Relaxed structures: K2AuInI6

In K2AuInI6, every In atom was replaced by Al, Ga or Tl. Each began in the structure of K2AuInI6, and the atoms and the lattice relaxed within its symmetry.

K2AuGaI6 (P4/mmm), held on the lattice of K2AuInI6, relaxed in PBE (Quantum ESPRESSO):
{"group": "P4/mmm", "cell": {"a": 5.92, "c": 12.015}, "sites": [["Au", "1b", 0, 0, 0.5], ["Ga", "1a", 0, 0, 0], ["I", "2e", 0, 0.5, 0.5], ["I", "2f", 0, 0.5, 0], ["I", "2g", 0, 0, 0.2337], ["K", "2h", 0.5, 0.5, 0.2618]]}
